Relaxed structures: Ba2ZrTiS6

Biaxial strain was applied to Ba2ZrTiS6 in the (11-20) plane. Positive strain is tensile. The atoms and the rest of the lattice relaxed, so that the only stress is the imposed one.

Ba2ZrTiS6 (P-3m1), -1.2% biaxial strain in the (11-20) plane, relaxed in PBEsol (GPAW):
{"group": "C2/m", "cell": {"a": 11.499, "b": 6.766, "c": 5.902, "beta": 90.0}, "sites": [["Ba", "4i", 0.1659, 0.5, 0.266], ["S", "4i", 0.1721, 0, 0.2621], ["S", "8j", 0.0861, 0.2545, 0.7378], ["Ti", "2c", 0, 0, 0.5], ["Zr", "2a", 0, 0, 0]]}

Ba2ZrTiS6 (P-3m1), -2.4% biaxial strain in the (11-20) plane, relaxed in PBEsol (GPAW):
{"group": "C2/m", "cell": {"a": 11.359, "b": 6.82, "c": 5.83, "beta": 90.0}, "sites": [["Ba", "4i", 0.1649, 0.5, 0.2607], ["S", "4i", 0.1743, 0, 0.2622], ["S", "8j", 0.0875, 0.254, 0.7378], ["Ti", "2c", 0, 0, 0.5], ["Zr", "2a", 0, 0, 0]]}

Ba2ZrTiS6 (P-3m1), -3.6% biaxial strain in the (11-20) plane, relaxed in PBEsol (GPAW):
{"group": "C2/m", "cell": {"a": 11.219, "b": 6.881, "c": 5.758, "beta": 90.0}, "sites": [["Ba", "4i", 0.1635, 0.5, 0.2565], ["S", "4i", 0.1765, 0, 0.2624], ["S", "8j", 0.0888, 0.2534, 0.7378], ["Ti", "2c", 0, 0, 0.5], ["Zr", "2a", 0, 0, 0]]}

Ba2ZrTiS6 (P-3m1), -3.6% biaxial strain in the (11-20) plane, other dimensions held, relaxed in PBEsol (GPAW):
{"group": "C2/m", "cell": {"a": 11.219, "b": 6.719, "c": 5.758, "beta": 90.0}, "sites": [["Ba", "4i", 0.1645, 0.5, 0.2551], ["S", "4i", 0.1764, 0, 0.2624], ["S", "8j", 0.0886, 0.2577, 0.7378], ["Ti", "2c", 0, 0, 0.5], ["Zr", "2a", 0, 0, 0]]}
